Relaxed structures: Ti2MoGe2Si4

In Ti2MoGe2Si4, every Ti atom was replaced by Ni, Zr or Ta. Each began in the structure of Ti2MoGe2Si4, and the atoms and the lattice relaxed within its symmetry.

Ni2MoGe2Si4 (C222), unstable to distortion according to a learned potential, relaxed in PBEsol (GPAW):
{"group": "C222", "cell": {"a": 4.672, "b": 7.852, "c": 6.658}, "sites": [["Ge", "4g", 0, 0.1681, 0], ["Mo", "2b", 0, 0.5, 0], ["Ni", "4k", 0.25, 0.25, 0.3768], ["Si", "8l", 0.2486, 0.4256, 0.6636]]}

Zr2MoGe2Si4 (C222), relaxed in PBEsol (GPAW):
{"group": "C222", "cell": {"a": 4.869, "b": 8.59, "c": 6.732}, "sites": [["Ge", "4g", 0, 0.1653, 0], ["Mo", "2b", 0, 0.5, 0], ["Si", "8l", 0.2417, 0.0742, 0.6719], ["Zr", "4k", 0.25, 0.25, 0.3389]]}

Ta2MoGe2Si4 (C222), relaxed in PBEsol (GPAW):
{"group": "C222", "cell": {"a": 4.759, "b": 8.346, "c": 6.582}, "sites": [["Ge", "4g", 0, 0.1639, 0], ["Mo", "2b", 0, 0.5, 0], ["Si", "8l", 0.2452, 0.0753, 0.6665], ["Ta", "4k", 0.25, 0.25, 0.3417]]}

Ni2MoGe2Si4 (C222), held on the lattice of Ti2MoGe2Si4, relaxed in r2SCAN (VASP):
{"group": "C222", "cell": {"a": 4.757, "b": 8.272, "c": 6.549}, "sites": [["Ge", "4g", 0, 0.1696, 0], ["Mo", "2b", 0, 0.5, 0], ["Ni", "4k", 0.25, 0.25, 0.4001], ["Si", "8l", 0.2485, 0.0665, 0.6662]]}

Ni2MoGe2Si4 (C222), held on the lattice of Ti2MoGe2Si4, relaxed in PBEsol (GPAW):
{"group": "C222", "cell": {"a": 4.736, "b": 8.225, "c": 6.539}, "sites": [["Ge", "4g", 0, 0.1694, 0], ["Mo", "2b", 0, 0.5, 0], ["Ni", "4k", 0.25, 0.25, 0.3883], ["Si", "8l", 0.2492, 0.4291, 0.6648]]}
